Relaxed structures: TaNbC2

The amount of Pb in TaNbC2 was varied, by putting it in place of one Ta atom (3-fold site) in cells of 36 and 24 atoms. In each cell the atoms and the lattice relaxed.

Pb substituting for Ta (3-fold site) in TaNbC2 (P-6), 11.1% Pb, relaxed in PBEsol (GPAW):
{"group": "R3", "cell": {"a": 9.191, "c": 17.873}, "sites": [["C", "9b", 0.0043, 0.5024, 0.6673], ["C", "9b", 0.059, 0.529, 0.0007], ["C", "9b", 0.0617, 0.5308, 0.3322], ["C", "9b", 0.0655, 0.5326, 0.1676], ["C", "9b", 0.0667, 0.5335, 0.5017], ["C", "9b", 0.0668, 0.5335, 0.8317], ["Nb", "3a", 0, 0, 0.1711], ["Nb", "3a", 0, 0, 0.4993], ["Nb", "3a", 0, 0, 0.8251], ["Nb", "9b", 0.0018, 0.3383, 0.9164], ["Nb", "9b", 0.0039, 0.3342, 0.4172], ["Pb", "3a", 0, 0, 0.0002], ["Ta", "3a", 0, 0, 0.3321], ["Ta", "3a", 0, 0, 0.6679], ["Ta", "9b", 0.0016, 0.6629, 0.9162], ["Ta", "9b", 0.0047, 0.67, 0.4173]]}

Pb substituting for Ta (3-fold site) in TaNbC2 (P-6), 16.7% Pb, relaxed in PBEsol (GPAW):
{"group": "P-6", "cell": {"a": 5.352, "c": 11.857}, "sites": [["C", "3j", 0.0001, 0.4929, 0], ["C", "3k", 0.3986, 0, 0.5], ["C", "6l", 0.3982, 0.0002, 0.2496], ["Nb", "2g", 0, 0, 0.2605], ["Nb", "2h", "1/3", "2/3", 0.1258], ["Nb", "2h", "1/3", "2/3", 0.3758], ["Pb", "1a", 0, 0, 0], ["Ta", "1b", 0, 0, 0.5], ["Ta", "2i", "2/3", "1/3", 0.1265], ["Ta", "2i", "2/3", "1/3", 0.376]]}
